Relaxed structures: ScN

Films of ScN with (001) faces were cut to different thicknesses. Each has the bulk's composition, and bare surfaces. The in-plane lattice was held at the bulk's, and all atoms relaxed.

The (001) surface of ScN (Fm-3m), 15.8 Å film, relaxed in PBE (VASP):
14
Lattice="3.1948 0 0 0 3.1948 0 0 0 26.5543" pbc="T T F"
N 0 0 6.549
Sc 1.597 1.597 6.564
N 1.597 1.597 8.749
Sc 0 0 8.757
N 0 0 11.02
Sc 1.597 1.597 11.02
Sc 0 0 13.277
N 1.597 1.597 13.277
N 0 0 15.535
Sc 1.597 1.597 15.534
Sc 0 0 17.797
N 1.597 1.597 17.806
N 0 0 20.005
Sc 1.597 1.597 19.991
